Relaxed structures from a DFT study of La on Ta's site in LiTaO3 (R3c)

They can include metastable forms and reference structures, such as a clean host or a free molecule. Learned potentials proposed many of the starting structures, and made any amorphous part.

A periodic cell (LaLi38O114Ta37, charge +1, atomic moments summing to 0.9 μB), relaxed in r2SCAN:
190
Lattice="7.706 10.3812 4.6005 12.8434 -1.483 -4.6005 -5.1374 11.8642 -4.6005" pbc="T T T"
Li 7.693 10.376 -9.099
O 8.544 8.894 -7.716
O 6.046 10.456 -7.727
O 8.626 11.682 -7.537
Li 10.343 8.974 -6.92
Li 7.709 13.27 -6.814
Ta 10.394 5.689 -6.368
Ta 2.626 10.368 -6.21
Ta 10.285 14.811 -6.195
La 7.486 10.157 -5.957
O 8.357 7.712 -5.652
O 9.283 4.616 -5.251
O 9.624 7.448 -5.27
O 12.198 3.012 -5.235
O 6.743 5.633 -5.22
O 11.921 5.713 -5.231
O 11.908 8.993 -5.195
O 1.633 9.063 -5.2
O -0.909 10.159 -5.223
O 4.358 10.161 -5.237
O 9.626 10.171 -5.174
O 1.988 11.888 -5.218
O 12.219 11.902 -5.206
O 6.934 12.167 -5.174
O 4.154 13.533 -5.21
O 9.286 13.533 -5.2
O 11.934 14.618 -5.231
O 6.793 14.75 -5.171
O 9.662 16.375 -5.238
O 11.898 18.01 -5.159
O 4.593 7.506 -5.147
Li 10.291 11.922 -4.656
Li 2.488 7.35 -4.592
Li 0.009 11.86 -4.561
Li 7.731 16.333 -4.551
Li 12.852 16.303 -4.639
Li 10.285 2.951 -4.53
Li 12.813 7.376 -4.543
Li 5.108 11.949 -4.534
Li 7.374 7.068 -4.218
Ta 10.284 0.036 -3.9
Ta 7.714 4.379 -3.872
Ta 0.014 8.884 -3.889
Ta -2.624 13.331 -3.85
Ta 2.572 13.34 -3.882
Ta 7.696 13.336 -3.871
Ta 12.855 13.358 -3.889
Ta 10.227 17.8 -3.919
Ta 15.501 17.75 -3.916
Ta 12.823 4.421 -3.848
Ta 4.878 8.905 -3.774
Ta 10.355 9.068 -3.808
Li 12.79 19.202 -3.369
O 8.306 5.992 -2.956
O 11.303 7.553 -2.956
O 6.126 7.678 -2.962
O 8.65 8.725 -2.964
O 5.857 10.411 -3.017
O 3.617 12.004 -2.954
O 16.509 16.37 -3.021
O 10.908 19.349 -2.969
O 8.644 -0.189 -2.918
O 5.817 1.527 -2.904
O 10.94 1.545 -2.922
O 3.599 3.148 -2.926
O 8.726 3.101 -2.92
O 13.828 3.112 -2.898
O 6.073 4.232 -2.922
O 11.167 4.251 -2.937
O 3.223 6.039 -2.937
O 13.487 5.959 -2.933
O 1.002 7.551 -2.91
O -1.626 8.668 -2.901
O 13.79 8.703 -2.905
O 0.636 10.423 -2.926
O 16.066 10.424 -2.944
O -1.527 12.037 -2.92
O 8.746 12.03 -2.917
O 13.871 12.037 -2.937
O 0.95 13.123 -2.904
O 16.355 13.148 -2.931
O 11.222 13.167 -2.9
O -1.921 14.888 -2.927
O 3.234 14.863 -2.923
O 8.373 14.939 -2.927
O 13.49 14.915 -2.942
O 1.013 16.469 -2.947
O 6.128 16.496 -2.905
O 11.293 16.53 -2.911
O 3.494 17.583 -2.946
O 8.618 17.617 -2.925
O 13.865 17.65 -2.865
O 3.339 8.802 -2.828
O 11.05 10.458 -2.796
O 6.078 13.181 -2.833
Li 0.091 5.86 -2.272
Li 5.149 5.926 -2.251
Li 10.254 5.938 -2.305
Li 15.391 5.937 -2.282
Li 0.004 14.809 -2.291
Li 15.399 14.826 -2.262
Li 5.145 14.852 -2.31
Li 10.281 14.872 -2.275
Li 7.708 19.285 -2.269
Li 7.735 1.476 -2.24
Li 7.75 10.395 -2.202
Li 12.929 10.395 -2.2
Li 2.494 10.484 -2.194
Ta 5.144 2.943 -1.56
Ta 0.022 2.964 -1.58
Ta 12.811 7.42 -1.608
Ta 18.003 7.432 -1.636
Ta 7.735 7.45 -1.568
Ta -0.013 11.84 -1.572
Ta 5.175 11.813 -1.624
Ta 15.429 11.854 -1.602
Ta 2.582 16.298 -1.603
Ta 7.718 16.283 -1.594
Ta 12.849 16.339 -1.617
Ta 5.156 20.766 -1.594
Ta 10.317 2.976 -1.542
Ta 2.506 7.366 -1.509
Ta 10.303 11.924 -1.543
O 6.7 6.128 -0.661
O 14.493 7.196 -0.659
O 17.326 8.947 -0.678
O 4.149 10.509 -0.653
O 19.554 10.552 -0.651
O 1.674 11.626 -0.652
O 17.079 11.666 -0.661
O 4.149 19.384 -0.724
O 1.947 0.046 -0.636
O 4.151 1.64 -0.63
O 1.669 2.757 -0.634
O 6.802 2.752 -0.608
O 4.508 4.505 -0.632
O 9.613 4.529 -0.648
O 1.558 6.023 -0.602
O 11.843 6.091 -0.629
O 4.204 7.212 -0.643
O 9.368 7.244 -0.642
O 1.888 8.902 -0.57
O 12.229 8.948 -0.609
O 7.078 8.969 -0.637
O 14.414 10.542 -0.637
O 9.296 10.563 -0.625
O 6.807 11.641 -0.645
O 11.937 11.702 -0.564
O 4.467 13.32 -0.617
O 9.635 13.432 -0.603
O 14.784 13.374 -0.626
O 1.57 14.989 -0.632
O 6.703 14.964 -0.648
O 11.829 15.042 -0.635
O 4.238 16.066 -0.65
O 9.351 16.115 -0.613
O 1.933 17.822 -0.649
O 7.089 17.852 -0.629
O 1.633 20.516 -0.617
Li 5.157 17.763 -0.153
Li 7.717 4.46 0.001
Li 5.151 8.885 0.026
Li 10.312 8.913 0.049
Li 15.412 8.883 -0.019
Li 2.521 13.314 0.005
Li 7.728 13.349 0.038
Li 2.598 4.399 0.051
Li 12.853 13.382 0.053
Ta 5.116 14.7 0.634
Ta 5.138 5.926 0.71
Ta 10.289 5.935 0.711
Ta 2.572 10.368 0.716
Ta 7.745 10.396 0.722
Ta 12.87 10.391 0.735
Ta 10.302 14.854 0.732
O 5.798 7.466 1.642
O 10.937 7.476 1.645
O 6.165 13.472 1.641
O 5.906 16.25 1.634
O 3.496 5.738 1.672
O 3.583 9.033 1.651
O 8.727 9.06 1.663
O 13.882 9.072 1.711
O 6.082 10.189 1.66
O 11.217 10.172 1.675
O 8.384 11.923 1.667
O 8.654 14.627 1.681
Li 7.729 7.404 2.325
Li 5.155 11.85 2.34
Li 10.307 11.875 2.36

A periodic cell (LaLi38O114Ta37, charge +3, atomic moments summing to 0.9 μB), relaxed in r2SCAN:
190
Lattice="7.706 10.3812 4.6005 12.8434 -1.483 -4.6005 -5.1374 11.8642 -4.6005" pbc="T T T"
Li 7.658 10.472 -9.119
O 6.086 10.531 -7.604
O 8.627 11.755 -7.613
O 8.258 8.779 -7.241
Li 5.103 8.882 -7.185
Li 10.41 8.919 -6.719
Ta 10.301 5.912 -6.182
Ta 2.621 10.344 -6.202
Ta 10.26 14.789 -6.166
O 7.618 8.326 -6.139
La 7.618 10.751 -5.825
O 6.766 12.878 -5.355
O 4.649 7.566 -5.256
O 4.367 10.172 -5.303
O 4.087 13.501 -5.282
O 6.718 14.353 -5.284
O 12.237 2.99 -5.197
O 9.286 4.598 -5.225
O 6.801 5.738 -5.25
O 11.954 5.681 -5.231
O 9.74 7.431 -5.178
O 11.963 9.01 -5.194
O 1.631 9.055 -5.196
O -0.902 10.162 -5.222
O 9.656 10.187 -5.186
O 1.955 11.877 -5.22
O 12.244 11.907 -5.215
O 11.924 14.603 -5.218
O 9.631 16.335 -5.2
O 11.855 17.959 -5.233
O 9.296 13.47 -5.135
Li 10.301 2.912 -4.729
Li 2.545 7.378 -4.576
Li -0.002 11.846 -4.57
Li 12.756 16.281 -4.625
Li 12.864 7.386 -4.548
Li 10.415 11.867 -4.507
Li 4.985 11.972 -4.489
Li 7.908 7.23 -4.44
Li 7.791 16.495 -4.449
Ta 15.346 17.55 -4.081
Ta 7.631 4.479 -3.959
Ta 10.241 -0.026 -3.933
Ta 12.842 4.463 -3.857
Ta 10.331 8.954 -3.864
Ta -2.545 13.331 -3.867
Ta 2.537 13.31 -3.926
Ta 12.864 13.343 -3.887
Ta 10.262 17.804 -3.915
Ta 0.026 8.926 -3.849
Ta 4.982 8.904 -3.812
Ta 7.872 13.436 -3.662
O 5.942 10.476 -3.191
O 10.847 1.588 -3.047
O 8.601 3.091 -2.956
O 3.235 6.034 -2.95
O 8.347 5.968 -2.954
O 6.178 7.657 -3.008
O 8.642 8.697 -2.982
O 16.072 10.433 -2.956
O 3.652 12.03 -2.979
O 16.349 13.14 -2.951
O 1.042 16.45 -2.975
O 6.21 16.45 -2.966
O 13.716 17.548 -3.043
O 8.61 -0.208 -2.942
O 5.792 1.525 -2.904
O 3.588 3.147 -2.934
O 13.862 3.125 -2.909
O 11.213 4.239 -2.875
O 6.041 4.252 -2.944
O 13.525 5.969 -2.919
O 1.02 7.582 -2.901
O 11.352 7.561 -2.92
O -1.62 8.702 -2.9
O 13.827 8.694 -2.901
O 3.443 8.783 -2.855
O 0.685 10.454 -2.935
O 8.713 11.931 -2.95
O -1.529 12.013 -2.91
O 13.858 12.009 -2.943
O 0.944 13.148 -2.92
O 11.213 13.118 -2.922
O 3.282 14.833 -2.95
O -1.914 14.877 -2.906
O 13.507 14.877 -2.919
O 8.493 14.989 -2.885
O 11.278 16.494 -2.91
O 16.43 16.453 -2.947
O 3.516 17.558 -2.948
O 8.63 17.635 -2.919
O 10.927 19.331 -2.947
Li 12.782 1.557 -2.833
O 11.006 10.418 -2.826
O 6.174 13.207 -2.824
Li 7.646 1.413 -2.284
Li -0.002 5.925 -2.265
Li 15.437 5.937 -2.276
Li 5.146 5.95 -2.256
Li 10.299 5.964 -2.283
Li -0.011 14.83 -2.271
Li 5.215 14.844 -2.271
Li 15.441 14.79 -2.294
Li 7.701 19.308 -2.256
Li 7.729 10.333 -2.175
Li 12.912 10.365 -2.249
Li 2.558 10.461 -2.197
Li 10.369 14.852 -2.2
Ta 10.067 2.968 -1.75
Ta 2.629 16.177 -1.685
Ta 0.037 2.963 -1.591
Ta 5.131 2.967 -1.578
Ta 7.729 7.414 -1.593
Ta 12.845 7.432 -1.596
Ta 18.019 7.402 -1.592
Ta 0.032 11.851 -1.556
Ta 5.173 11.879 -1.593
Ta 15.41 11.85 -1.609
Ta 12.849 16.329 -1.642
Ta 5.152 20.774 -1.57
Ta 2.537 7.364 -1.528
Ta 10.352 11.849 -1.529
Ta 7.718 16.382 -1.529
O 6.696 6.111 -0.668
O 17.328 8.939 -0.673
O 4.189 10.523 -0.677
O 1.715 11.645 -0.657
O 6.822 11.616 -0.657
O 17.059 11.651 -0.693
O 14.762 13.406 -0.665
O 1.875 17.757 -0.699
O 1.919 0.013 -0.578
O 4.14 1.637 -0.639
O 1.683 2.751 -0.65
O 6.787 2.761 -0.617
O 4.494 4.498 -0.62
O 9.669 4.463 -0.643
O 1.591 6.046 -0.591
O 11.862 6.095 -0.622
O 4.226 7.201 -0.628
O 9.367 7.188 -0.642
O 14.518 7.19 -0.639
O 1.937 8.922 -0.597
O 7.095 8.947 -0.644
O 12.23 8.946 -0.596
O 9.31 10.537 -0.614
O 14.41 10.545 -0.622
O 19.552 10.564 -0.644
O 11.95 11.688 -0.558
O 4.531 13.364 -0.632
O 9.654 13.418 -0.643
O 1.588 14.973 -0.64
O 6.727 15.015 -0.638
O 11.844 15.05 -0.638
O 4.238 16.099 -0.649
O 9.364 16.147 -0.599
O 7.061 17.886 -0.604
O 4.124 19.444 -0.583
O 1.676 20.557 -0.566
Li 7.698 4.478 -0.02
Li 5.165 8.885 0.041
Li 10.293 8.888 0.045
Li 15.412 8.881 -0.02
Li 2.595 13.319 0.04
Li 7.72 13.347 0.046
Li 12.845 13.365 0.048
Li 2.584 4.411 0.059
Li 5.168 17.798 0.052
Ta 5.129 5.92 0.725
Ta 10.314 5.92 0.708
Ta 2.604 10.365 0.712
Ta 7.738 10.382 0.727
Ta 12.876 10.364 0.749
Ta 5.16 14.832 0.718
Ta 10.284 14.849 0.725
O 3.516 5.712 1.714
O 5.818 7.448 1.676
O 10.914 7.439 1.693
O 8.74 9.046 1.67
O 13.878 9.049 1.711
O 3.631 9.052 1.652
O 6.098 10.166 1.683
O 11.217 10.159 1.705
O 8.383 11.918 1.657
O 6.173 13.513 1.651
O 8.645 14.647 1.672
O 5.809 16.356 1.667
Li 7.749 7.392 2.136
Li 5.155 11.871 2.3
Li 10.298 11.885 2.333

A periodic cell (LaLi16O48Ta15, charge +4), relaxed in HSE06:
80
Lattice="5.1374 -8.8982 0 -5.1374 -8.8982 0 -5.1374 -2.9661 -9.201" pbc="T T T"
Li -5.154 -11.895 -9.097
Li -0.106 -11.701 -9.105
Ta -5.028 -6.049 -8.825
Ta -5.158 -14.803 -8.455
Ta -2.664 -10.38 -8.531
Ta -7.718 -10.378 -8.396
O -1.649 -11.691 -7.673
O -4.253 -19.381 -7.576
O -4.534 -13.241 -7.563
O -1.984 -8.808 -7.627
O -4.035 -16.051 -7.459
O -6.741 -15.078 -7.458
O -4.248 -10.568 -7.508
O -7.115 -8.793 -7.464
O -4.236 -7.288 -7.539
Li -5.195 -17.681 -7.383
O -6.703 -11.669 -7.417
O -4.677 -4.677 -7.254
O -1.444 -14.758 -7.232
Li -2.711 -13.217 -7.113
Li -5.231 -8.95 -6.848
Li -2.484 -4.434 -6.683
O -0.504 -14.128 -6.369
Ta -2.769 -7.453 -6.327
Ta -5.106 -11.878 -6.168
Ta -2.642 -16.393 -6.047
La -0.177 -11.6 -5.874
O -3.311 -12.133 -5.315
O -0.977 -8.005 -5.274
O -0.956 -9.445 -5.247
O -3.639 -8.719 -5.23
O -6.096 -7.664 -5.165
O -3.057 -5.954 -5.203
O -3.262 -3.229 -5.184
O -3.569 -17.669 -5.059
O -3.151 -14.772 -5.117
O -5.994 -13.197 -5.145
O -5.696 -10.388 -5.131
Li -7.575 -10.473 -4.507
Li -2.795 -10.329 -4.519
Li -4.953 -6.151 -4.47
Li -0.025 -5.883 -4.508
Ta -5.17 -8.893 -3.855
Ta -2.554 -4.413 -3.877
Ta -2.75 -13.334 -3.76
Ta 0.128 -8.843 -3.609
O -1.825 -11.75 -3.136
O -1.53 -14.543 -2.966
O 0.931 -13.573 -2.972
O -1.639 -18.051 -2.884
O 0.972 -10.317 -2.884
O -4.051 -10.189 -2.911
O -4.497 -7.358 -2.933
O 0.73 -7.238 -2.899
O -1.48 -5.8 -2.927
O -4.28 -13.404 -2.785
O -1.922 -2.924 -2.833
Li -5.189 -11.722 -2.651
O -1.563 -8.978 -2.727
Li -2.612 -7.303 -2.298
Li -2.474 -16.262 -2.237
Li -0.031 -11.95 -2.19
Ta 0.025 -14.839 -1.601
Ta -2.509 -10.27 -1.599
Ta 2.586 -10.406 -1.518
Ta -0.094 -5.982 -1.523
O -1.076 -16.079 -0.697
O 1.872 -8.834 -0.693
O -0.527 -13.297 -0.589
O -3.485 -11.772 -0.629
O -0.921 -10.653 -0.624
O -1.01 -7.27 -0.552
O -3.481 -6.21 -0.644
O 1.586 -6.077 -0.649
O -0.869 -1.674 -0.565
O 1.628 -11.681 -0.522
O -3.2 -8.947 -0.489
O -0.816 -4.433 -0.528
Li -2.41 -13.478 -0.083
Li 2.385 -13.441 -0.01

A periodic cell (LaLi16O48Ta15, charge +3, net moment 1 μB), relaxed in HSE06:
80
Lattice="5.1374 -8.8982 0 -5.1374 -8.8982 0 -5.1374 -2.9661 -9.201" pbc="T T T"
Li -2.732 -16.357 -9.122
Li -5.16 -11.919 -9.11
Li -0.086 -11.696 -9.132
Ta -5.317 -6.111 -8.657
Ta -5.181 -14.823 -8.454
Ta -2.635 -10.392 -8.531
Ta -7.702 -10.405 -8.42
O -4.243 -19.384 -7.612
O -1.719 -15.08 -7.567
O -4.518 -13.273 -7.556
O -1.635 -11.692 -7.641
O -1.998 -8.807 -7.62
O -4.162 -16.117 -7.465
O -6.794 -15.056 -7.48
O -4.233 -10.581 -7.522
O -7.111 -8.858 -7.46
O -4.257 -7.276 -7.527
Li -5.205 -17.704 -7.417
O -6.683 -11.688 -7.442
Li -2.644 -13.355 -7.163
O -4.629 -4.609 -7.173
Li -5.232 -8.985 -6.819
Li -7.548 -13.321 -6.686
Ta -2.771 -7.441 -6.331
Ta -5.062 -11.879 -6.169
Ta -2.608 -16.338 -6.134
O -0.088 -13.903 -6.073
La -0.115 -11.491 -5.849
O -3.301 -12.091 -5.296
O -0.968 -9.392 -5.267
O -3.112 -14.717 -5.186
O -5.977 -13.2 -5.166
O -5.701 -10.377 -5.173
O -3.652 -8.71 -5.236
O -1.021 -7.957 -5.244
O -6.108 -7.665 -5.178
O -3.019 -5.958 -5.186
O -3.21 -3.204 -5.167
O -3.591 -17.617 -5.107
Li -7.575 -10.408 -4.54
Li -2.768 -10.285 -4.46
Li 0.01 -5.875 -4.529
Li -4.944 -6.161 -4.433
Ta -5.179 -8.904 -3.867
Ta -2.513 -4.403 -3.863
Ta -2.736 -13.329 -3.775
Ta 0.119 -8.83 -3.615
O -1.842 -11.759 -3.093
O -1.51 -14.546 -2.999
O 0.963 -13.57 -2.966
O -1.459 -5.825 -2.957
O -1.653 -18.056 -2.903
O 0.985 -10.326 -2.939
O -4.068 -10.181 -2.923
O -4.513 -7.365 -2.935
O 0.771 -7.239 -2.918
O -4.256 -13.43 -2.807
O -1.873 -2.94 -2.803
O -1.538 -9.033 -2.729
Li -5.13 -11.744 -2.389
Li -2.448 -16.264 -2.258
Li -2.602 -7.371 -2.317
Li -0.032 -11.924 -2.175
Ta 0.039 -14.82 -1.595
Ta -0.065 -6.012 -1.552
Ta -2.596 -10.363 -1.53
Ta 2.574 -10.409 -1.535
O -1.057 -16.083 -0.696
O 1.876 -8.838 -0.694
O -0.585 -13.3 -0.61
O -3.637 -11.689 -0.581
O 1.56 -11.678 -0.574
O -0.957 -10.648 -0.604
O -0.996 -7.286 -0.573
O -3.479 -6.171 -0.64
O 1.594 -6.091 -0.645
O -0.798 -4.461 -0.622
O -3.218 -8.909 -0.531
O -0.93 -1.65 -0.519
Li -2.526 -13.396 -0.087

A periodic cell (LaLi16O48Ta15, charge +2), relaxed in HSE06:
80
Lattice="5.1374 -8.8982 0 -5.1374 -8.8982 0 -5.1374 -2.9661 -9.201" pbc="T T T"
Li -2.686 -16.339 -9.159
Li -0.097 -11.727 -9.179
Li -5.213 -11.896 -9.133
Ta -2.637 -10.394 -8.568
Ta -5.182 -6.17 -8.601
Ta -5.192 -14.834 -8.476
Ta -7.75 -10.383 -8.385
O -1.649 -11.758 -7.76
Li -2.647 -13.392 -7.579
O -4.544 -13.268 -7.552
O -1.838 -8.887 -7.562
O -4.109 -7.378 -7.604
O -4.238 -19.481 -7.526
O -4.118 -16.081 -7.497
O -6.802 -15.062 -7.521
O -1.588 -14.99 -7.454
O -4.187 -10.561 -7.483
O -7.115 -8.823 -7.475
O -6.653 -11.647 -7.449
O -4.245 -4.782 -7.21
Li -5.037 -17.828 -6.862
Li -7.465 -13.273 -6.781
Li -5.176 -8.926 -6.849
Ta -2.48 -7.617 -6.303
Ta -2.589 -16.261 -6.157
Ta -5.06 -11.867 -6.166
O -4.499 -5.415 -5.97
La -0.236 -11.895 -5.902
O -3.292 -5.809 -5.388
O -3.641 -17.531 -5.2
O -3.102 -14.689 -5.159
O -6.037 -13.184 -5.177
O -3.332 -12.079 -5.242
O -5.706 -10.355 -5.181
O -0.877 -9.956 -5.156
O -3.598 -8.682 -5.209
O -6.112 -7.67 -5.173
O -1.026 -7.435 -5.155
O -3.233 -3.121 -5.13
Li -2.558 -19.169 -4.644
Li -0.076 -5.935 -4.583
Li -2.646 -10.291 -4.454
Li -0.153 -15.073 -4.283
Ta -5.158 -8.912 -3.873
Ta -0.056 -8.875 -3.845
Ta -2.519 -4.27 -3.821
Ta -2.819 -13.305 -3.729
O -1.55 -14.541 -3.002
O 0.921 -13.525 -2.983
O -1.9 -11.793 -2.996
O 0.647 -7.252 -2.958
O -1.641 -18.015 -2.895
O -4.101 -10.188 -2.91
O 0.983 -10.185 -2.932
O -4.539 -7.334 -2.938
O -1.588 -5.769 -2.922
O -4.351 -13.415 -2.787
O -1.651 -9.021 -2.769
O -1.858 -2.895 -2.773
Li -2.551 -16.253 -2.338
Li -2.636 -7.354 -2.294
Li -0.033 -11.831 -2.205
Li -5.141 -11.71 -2.208
Ta 0.019 -14.792 -1.577
Ta -0.103 -6.063 -1.601
Ta -2.585 -10.309 -1.542
Ta 2.557 -10.344 -1.55
O -1.08 -16.074 -0.723
O 1.837 -8.812 -0.666
O 1.575 -6.108 -0.651
O -0.63 -13.261 -0.637
O -3.645 -11.682 -0.627
O 1.553 -11.647 -0.583
O -0.962 -10.607 -0.604
O -1.053 -7.296 -0.588
O -3.521 -6.155 -0.609
O -0.766 -4.475 -0.576
O -3.256 -8.89 -0.514
O -0.964 -1.686 -0.521
Li -2.595 -13.341 -0.073

A periodic cell (LaLi16O48Ta15, charge +1, net moment 1 μB), relaxed in HSE06:
80
Lattice="5.1374 -8.8982 0 -5.1374 -8.8982 0 -5.1374 -2.9661 -9.201" pbc="T T T"
Li -2.568 -16.297 -9.195
Li -5.221 -11.881 -9.153
Li -0.038 -11.854 -9.075
Ta -2.645 -10.401 -8.569
Ta -5.208 -14.833 -8.468
Ta -5.065 -5.958 -8.475
Ta -7.759 -10.377 -8.399
Li -2.623 -13.436 -7.911
O -1.689 -11.767 -7.756
O -4.352 -4.442 -7.689
O -4.532 -13.263 -7.552
O -1.814 -8.904 -7.556
O -4.057 -7.305 -7.558
O -4.217 -19.459 -7.51
O -4.138 -16.07 -7.475
O -6.805 -15.021 -7.465
O -6.658 -11.642 -7.453
O -4.189 -10.543 -7.474
O -7.113 -8.814 -7.485
O -1.566 -14.984 -7.442
Li -7.682 -13.212 -6.916
Li -5.185 -8.894 -6.879
Li 0.106 -8.987 -6.799
Ta -2.462 -7.641 -6.32
Ta -2.59 -16.248 -6.189
Ta -5.074 -11.904 -6.172
La -0.243 -12.054 -5.968
O -4.512 -5.605 -5.542
O -3.271 -5.864 -5.253
O -3.626 -17.525 -5.206
O -6.03 -13.194 -5.155
O -3.356 -12.063 -5.221
O -5.712 -10.373 -5.18
O -0.792 -10.035 -5.168
O -3.579 -8.678 -5.2
O -6.138 -7.743 -5.191
O -0.996 -7.469 -5.169
O -3.241 -3.186 -5.161
O -3.031 -14.692 -5.127
Li -7.708 -10.304 -4.799
Li -2.585 -10.3 -4.475
Li -0.111 -5.963 -4.489
Li -0.444 -15.189 -4.2
Ta -5.161 -8.947 -3.879
Ta -0.035 -8.874 -3.861
Ta -2.51 -4.262 -3.788
Ta -2.829 -13.285 -3.731
O -1.882 -11.787 -3.007
O -1.644 -17.982 -2.89
O -1.585 -14.508 -2.918
O 0.96 -13.487 -2.906
O -4.114 -10.201 -2.908
O 0.983 -10.202 -2.925
O -4.579 -7.325 -2.948
O 0.612 -7.254 -2.943
O -1.597 -5.761 -2.91
O -4.367 -13.418 -2.822
O -1.65 -9.04 -2.821
O -1.836 -2.867 -2.791
Li -2.617 -16.222 -2.306
Li -2.625 -7.377 -2.311
Li -0.038 -11.836 -2.213
Li -0.015 -2.868 -2.097
Ta 0.028 -14.805 -1.558
Ta -2.58 -10.317 -1.563
Ta 2.547 -10.327 -1.592
Ta -0.122 -5.982 -1.539
O -1.045 -16.08 -0.684
O -3.594 -11.716 -0.706
O 1.83 -8.809 -0.662
O 1.599 -6.117 -0.658
O -0.624 -13.261 -0.606
O -0.958 -10.6 -0.598
O -3.218 -8.852 -0.575
O -1.036 -7.275 -0.571
O -3.502 -6.13 -0.604
O -0.67 -4.417 -0.578
O -1.008 -1.684 -0.552
O 1.572 -11.606 -0.532
Li -2.618 -13.347 -0.126

A periodic cell (LaLi16O48Ta15, net moment 2 μB), relaxed in HSE06:
80
Lattice="5.1374 -8.8982 0 -5.1374 -8.8982 0 -5.1374 -2.9661 -9.201" pbc="T T T"
Li -2.566 -16.302 -9.198
Li -5.134 -11.867 -9.161
Li -0.024 -11.835 -9.067
Ta -5.145 -14.834 -8.465
Ta -7.706 -10.404 -8.474
Ta -2.611 -10.393 -8.509
Ta -5.13 -5.912 -8.49
O -1.692 -11.761 -7.671
O -4.217 -19.355 -7.631
O -1.639 -15.073 -7.551
O -1.965 -8.827 -7.583
O -4.399 -4.472 -7.603
O -4.123 -16.128 -7.498
O -6.771 -15.05 -7.511
O -4.498 -13.297 -7.538
O -6.692 -11.692 -7.493
O -4.227 -10.597 -7.526
O -7.048 -8.86 -7.508
O -4.156 -7.274 -7.519
Li -5.163 -17.745 -6.96
Li -2.591 -13.379 -6.953
Li -5.138 -8.946 -6.888
Li -2.546 -4.446 -6.847
Ta -2.535 -16.368 -6.215
Ta -5.108 -11.903 -6.16
Ta -2.642 -7.434 -6.239
La -0.049 -11.827 -5.989
O -1.24 -13.687 -5.258
O -0.917 -9.804 -5.267
O -3.567 -17.611 -5.204
O -3.155 -14.783 -5.201
O -5.999 -13.253 -5.183
O -3.437 -12.067 -5.227
O -5.725 -10.365 -5.194
O -3.604 -8.71 -5.218
O -6.069 -7.675 -5.209
O -0.945 -7.648 -5.207
O -3.168 -5.904 -5.24
O -3.128 -3.163 -5.174
Li -7.627 -10.355 -4.548
Li -2.681 -10.321 -4.529
Li -5.076 -6.063 -4.516
Li 0.019 -5.928 -4.494
Ta -5.149 -8.917 -3.876
Ta -2.533 -4.423 -3.884
Ta -2.625 -13.344 -3.784
Ta 0.041 -8.834 -3.774
O 0.909 -13.56 -3.002
O -1.836 -11.783 -3.025
O 0.984 -10.274 -2.988
O -1.65 -18.045 -2.938
O -4.259 -13.515 -2.901
O -4.084 -10.202 -2.93
O -4.528 -7.367 -2.935
O 0.7 -7.291 -2.943
O -1.521 -5.812 -2.938
O -1.624 -14.623 -2.803
O -1.578 -9.049 -2.795
O -1.895 -2.966 -2.814
Li -2.571 -7.377 -2.265
Li 0.028 -11.895 -2.193
Li 2.576 -7.4 -2.212
Li 0.009 -2.947 -2.23
Ta 0.015 -14.841 -1.573
Ta -2.557 -10.366 -1.567
Ta 2.582 -10.398 -1.569
Ta -0.052 -5.919 -1.554
O -3.563 -11.73 -0.681
O 1.889 -8.834 -0.71
O -3.46 -6.135 -0.668
O 1.616 -6.136 -0.651
O -1 -16.13 -0.636
O -0.59 -13.292 -0.619
O 1.556 -11.68 -0.613
O -0.932 -10.617 -0.606
O -3.199 -8.879 -0.6
O -1 -7.259 -0.615
O -0.655 -4.399 -0.625
O -0.935 -1.676 -0.609
Li -2.553 -13.392 -0.019

A periodic cell (LaLi16O48Ta15, charge -2), relaxed in HSE06:
80
Lattice="5.1374 -8.8982 0 -5.1374 -8.8982 0 -5.1374 -2.9661 -9.201" pbc="T T T"
Li -5.148 -11.84 -9.19
Li -7.67 -7.416 -9.187
Li -2.578 -7.446 -9.189
Li 0.004 -11.865 -9.067
Ta -5.137 -14.834 -8.482
Ta -7.696 -10.366 -8.481
Ta -2.587 -10.383 -8.478
Ta -5.125 -5.95 -8.482
O -4.208 -19.336 -7.676
O -1.703 -11.775 -7.666
O -4.36 -4.487 -7.675
O -4.141 -16.15 -7.534
O -1.649 -15.068 -7.524
O -6.777 -15.032 -7.537
O -4.49 -13.304 -7.541
O -6.676 -11.693 -7.52
O -4.22 -10.582 -7.521
O -7.054 -8.848 -7.524
O -1.945 -8.829 -7.529
O -4.136 -7.264 -7.517
Li -2.563 -13.379 -6.88
Li -7.677 -13.33 -6.878
Li -5.138 -8.9 -6.908
Li -0.029 -8.892 -6.877
Ta -2.603 -16.309 -6.169
Ta -5.12 -11.904 -6.169
Ta -2.544 -7.389 -6.167
La 0.008 -11.869 -5.99
O -3.594 -17.657 -5.243
O -3.326 -14.871 -5.193
O -1.169 -13.585 -5.16
O -6.003 -13.243 -5.19
O -3.458 -12.083 -5.242
O -5.713 -10.35 -5.207
O -0.891 -9.994 -5.168
O -3.58 -8.675 -5.199
O -6.104 -7.665 -5.203
O -0.941 -7.48 -5.187
O -3.213 -5.848 -5.25
O -3.06 -3.119 -5.159
Li -2.65 -10.351 -4.543
Li -7.63 -10.315 -4.546
Li -5.107 -6.026 -4.548
Li 0.003 -5.932 -4.472
Ta -2.545 -13.392 -3.88
Ta -5.138 -8.903 -3.897
Ta -0.045 -8.9 -3.883
Ta -2.541 -4.407 -3.879
O 0.915 -13.531 -2.973
O -1.9 -11.82 -2.971
O 0.991 -10.24 -2.964
O -1.638 -18.036 -2.94
O -4.236 -13.568 -2.93
O -4.109 -10.199 -2.936
O -4.523 -7.354 -2.944
O 0.646 -7.345 -2.928
O -1.545 -5.785 -2.927
O -1.623 -14.679 -2.796
O -1.625 -9.056 -2.805
O -1.882 -2.963 -2.799
Li 0.002 -11.867 -2.226
Li -2.551 -7.368 -2.229
Li 2.521 -7.425 -2.224
Li 0.037 -3.004 -2.227
Ta -0.001 -14.842 -1.58
Ta -2.569 -10.379 -1.58
Ta 2.577 -10.385 -1.579
Ta 0.002 -5.934 -1.612
O -3.575 -11.74 -0.695
O 1.906 -8.826 -0.695
O -3.457 -6.128 -0.693
O -0.977 -16.133 -0.609
O -0.607 -13.295 -0.624
O 1.554 -11.68 -0.616
O -0.933 -10.613 -0.617
O -3.202 -8.881 -0.613
O -1.002 -7.246 -0.639
O 1.637 -6.147 -0.636
O -0.629 -4.409 -0.638
O -0.95 -1.68 -0.606
